Relaxed structures: Pb2SnS2Se

Biaxial strain was applied to Pb2SnS2Se in the (001) plane. Positive strain is tensile. Indices refer to the conventional cell of the ordered crystal (Imm2). The atoms and the rest of the lattice relaxed, so that the only stress is the imposed one.

Pb2SnS2Se (Imm2), unstable to distortion according to a learned potential, relaxed in r2SCAN (VASP):
{"group": "Imm2", "cell": {"a": 4.22, "b": 5.992, "c": 12.686}, "sites": [["Pb", "2a", 0, 0, 0.3319], ["Pb", "2a", 0, 0, 0.6606], ["S", "2b", 0, 0.5, 0.664], ["S", "2b", 0, 0.5, 0.9992], ["Se", "2b", 0, 0.5, 0.3388], ["Sn", "2a", 0, 0, 0.0055]]}

Pb2SnS2Se (Imm2), unstable to distortion according to a learned potential, relaxed in LDA (CP2K):
{"group": "Imm2", "cell": {"a": 4.122, "b": 5.847, "c": 12.383}, "sites": [["Pb", "2a", 0, 0, 0.332], ["Pb", "2a", 0, 0, 0.6614], ["S", "2b", 0, 0.5, 0.6645], ["S", "2b", 0, 0.5, 0.9986], ["Se", "2b", 0, 0.5, 0.3379], ["Sn", "2a", 0, 0, 0.0057]]}

Pb2SnS2Se (Imm2), -3% biaxial strain in the (001) plane, relaxed in PBEsol (Quantum ESPRESSO):
{"group": "Imm2", "cell": {"a": 4.048, "b": 5.747, "c": 12.845}, "sites": [["Pb", "2a", 0, 0, 0.3308], ["Pb", "2a", 0, 0, 0.6607], ["S", "2b", 0, 0.5, 0.6637], ["S", "2b", 0, 0.5, 0.9991], ["Se", "2b", 0, 0.5, 0.3403], ["Sn", "2a", 0, 0, 0.0055]]}

Pb2SnS2Se (Imm2), -3% biaxial strain in the (001) plane, relaxed in LDA (CP2K):
{"group": "Imm2", "cell": {"a": 3.999, "b": 5.673, "c": 12.671}, "sites": [["Pb", "2a", 0, 0, 0.3306], ["Pb", "2a", 0, 0, 0.6607], ["S", "2b", 0, 0.5, 0.6649], ["S", "2b", 0, 0.5, 0.9993], ["Se", "2b", 0, 0.5, 0.3396], ["Sn", "2a", 0, 0, 0.0049]]}

Pb2SnS2Se (Imm2), -1.5% biaxial strain in the (001) plane, relaxed in PBEsol (Quantum ESPRESSO):
{"group": "Imm2", "cell": {"a": 4.11, "b": 5.836, "c": 12.692}, "sites": [["Pb", "2a", 0, 0, 0.3315], ["Pb", "2a", 0, 0, 0.6609], ["S", "2b", 0, 0.5, 0.6636], ["S", "2b", 0, 0.5, 0.9988], ["Se", "2b", 0, 0.5, 0.3394], ["Sn", "2a", 0, 0, 0.0057]]}

Pb2SnS2Se (Imm2), -1.5% biaxial strain in the (001) plane, relaxed in LDA (CP2K):
{"group": "Imm2", "cell": {"a": 4.06, "b": 5.76, "c": 12.523}, "sites": [["Pb", "2a", 0, 0, 0.3314], ["Pb", "2a", 0, 0, 0.6611], ["S", "2b", 0, 0.5, 0.6647], ["S", "2b", 0, 0.5, 0.9989], ["Se", "2b", 0, 0.5, 0.3386], ["Sn", "2a", 0, 0, 0.0053]]}

Pb2SnS2Se (Imm2), +1.5% biaxial strain in the (001) plane, relaxed in PBEsol (Quantum ESPRESSO):
{"group": "Imm2", "cell": {"a": 4.235, "b": 6.014, "c": 12.405}, "sites": [["Pb", "2a", 0, 0, 0.3322], ["Pb", "2a", 0, 0, 0.6611], ["S", "2b", 0, 0.5, 0.6637], ["S", "2b", 0, 0.5, 0.9985], ["Se", "2b", 0, 0.5, 0.3384], ["Sn", "2a", 0, 0, 0.0062]]}

Pb2SnS2Se (Imm2), +1.5% biaxial strain in the (001) plane, relaxed in LDA (CP2K):
{"group": "Imm2", "cell": {"a": 4.184, "b": 5.936, "c": 12.251}, "sites": [["Pb", "2a", 0, 0, 0.3325], ["Pb", "2a", 0, 0, 0.6617], ["S", "2b", 0, 0.5, 0.6643], ["S", "2b", 0, 0.5, 0.9982], ["Se", "2b", 0, 0.5, 0.3372], ["Sn", "2a", 0, 0, 0.0061]]}

Pb2SnS2Se (Imm2), +3% biaxial strain in the (001) plane, relaxed in PBEsol (Quantum ESPRESSO):
{"group": "Imm2", "cell": {"a": 4.298, "b": 6.102, "c": 12.275}, "sites": [["Pb", "2a", 0, 0, 0.3324], ["Pb", "2a", 0, 0, 0.6611], ["S", "2b", 0, 0.5, 0.6637], ["S", "2b", 0, 0.5, 0.9984], ["Se", "2b", 0, 0.5, 0.338], ["Sn", "2a", 0, 0, 0.0064]]}

Pb2SnS2Se (Imm2), +3% biaxial strain in the (001) plane, relaxed in r2SCAN (VASP):
{"group": "Imm2", "cell": {"a": 4.347, "b": 6.17, "c": 12.417}, "sites": [["Pb", "2a", 0, 0, 0.3325], ["Pb", "2a", 0, 0, 0.661], ["S", "2b", 0, 0.5, 0.6638], ["S", "2b", 0, 0.5, 0.9986], ["Se", "2b", 0, 0.5, 0.3378], ["Sn", "2a", 0, 0, 0.0062]]}

Pb2SnS2Se (Imm2), +3% biaxial strain in the (001) plane, relaxed in LDA (CP2K):
{"group": "Imm2", "cell": {"a": 4.246, "b": 6.023, "c": 12.125}, "sites": [["Pb", "2a", 0, 0, 0.3327], ["Pb", "2a", 0, 0, 0.6616], ["S", "2b", 0, 0.5, 0.6644], ["S", "2b", 0, 0.5, 0.9981], ["Se", "2b", 0, 0.5, 0.3368], ["Sn", "2a", 0, 0, 0.0063]]}

Pb2SnS2Se (Imm2), +3% biaxial strain in the (001) plane, other dimensions held, relaxed in PBEsol (Quantum ESPRESSO):
{"group": "Imm2", "cell": {"a": 4.298, "b": 6.102, "c": 12.546}, "sites": [["Pb", "2a", 0, 0, 0.332], ["Pb", "2a", 0, 0, 0.6605], ["S", "2b", 0, 0.5, 0.664], ["S", "2b", 0, 0.5, 0.999], ["Se", "2b", 0, 0.5, 0.3385], ["Sn", "2a", 0, 0, 0.0059]]}

Pb2SnS2Se (Imm2), +3% biaxial strain in the (001) plane, other dimensions held, relaxed in LDA (CP2K):
{"group": "Imm2", "cell": {"a": 4.246, "b": 6.023, "c": 12.385}, "sites": [["Pb", "2a", 0, 0, 0.3309], ["Pb", "2a", 0, 0, 0.6601], ["S", "2b", 0, 0.5, 0.6661], ["S", "2b", 0, 0.5, 0.9998], ["Se", "2b", 0, 0.5, 0.3384], ["Sn", "2a", 0, 0, 0.0047]]}
